Relaxed structures: Li4GeS3O

In Li4GeS3O, every Ge atom was replaced by Ti, Zr or Sn. Each began in the structure of Li4GeS3O, and the atoms and the lattice relaxed within its symmetry.

Li4ZrS3O (Cmc21), held on the lattice of Li4GeS3O, relaxed in PBE (VASP):
{"group": "Cmc2_1", "cell": {"a": 9.501, "b": 8.783, "c": 7.121}, "sites": [["Li", "8b", 0.1359, 0.0271, 0.4985], ["Li", "8b", 0.1376, 0.2567, 0.7217], ["O", "4a", 0, 0.2008, 0.5141], ["S", "4a", 0, 0.1946, 0.9986], ["S", "8b", 0.2102, 0.4817, 0.2533], ["Zr", "4a", 0, 0.3313, 0.2902]]}
